Relaxed structures: TiMo

Films of TiMo with (010) faces were cut to different thicknesses. Each has the bulk's composition, and bare surfaces. Indices refer to the conventional cell of the ordered crystal (Cmmm). On the cubic axes of the simpler crystal in which Ti and Mo aren't told apart, (010) is of the type {110}. The in-plane lattice was held at the bulk's, and all atoms relaxed.

The (010) surface of TiMo (Cmmm), 6.9 Å film, relaxed in PBEsol (VASP):
6
Lattice="4.2464 0 0 0 3.133 0 0 0 17.6246" pbc="T T F"
Ti 0 1.567 6.501
Mo 2.123 0 6.634
Ti 0 0 8.812
Mo 2.123 1.567 8.812
Mo 2.123 0 10.991
Ti 0 1.567 11.123

The (010) surface of TiMo (Cmmm), 9.2 Å film, relaxed in PBEsol (VASP):
8
Lattice="4.2464 0 0 0 3.133 0 0 0 19.937" pbc="T T F"
Ti 0 1.567 6.517
Mo 2.123 0 6.687
Ti 0 0 8.777
Mo 2.123 1.567 8.859
Mo 2.123 0 11.078
Ti 0 1.567 11.16
Mo 2.123 1.567 13.25
Ti 0 0 13.42

The (010) surface of TiMo (Cmmm), 11.6 Å film, relaxed in PBEsol (VASP):
10
Lattice="4.2464 0 0 0 3.133 0 0 0 22.2493" pbc="T T F"
Ti 0 1.567 6.509
Mo 2.123 0 6.677
Ti 0 0 8.771
Mo 2.123 1.567 8.867
Mo 2.123 0 11.125
Ti 0 1.567 11.125
Mo 2.123 1.567 13.382
Ti 0 0 13.478
Mo 2.123 0 15.572
Ti 0 1.567 15.74

The (010) surface of TiMo (Cmmm), 13.9 Å film, relaxed in PBEsol (VASP):
12
Lattice="4.2464 0 0 0 3.133 0 0 0 24.5616" pbc="T T F"
Ti 0 1.567 6.511
Mo 2.123 0 6.679
Ti 0 0 8.767
Mo 2.123 1.567 8.858
Mo 2.123 0 11.129
Ti 0 1.567 11.112
Ti 0 0 13.45
Mo 2.123 1.567 13.433
Mo 2.123 0 15.704
Ti 0 1.567 15.794
Mo 2.123 1.567 17.882
Ti 0 0 18.051
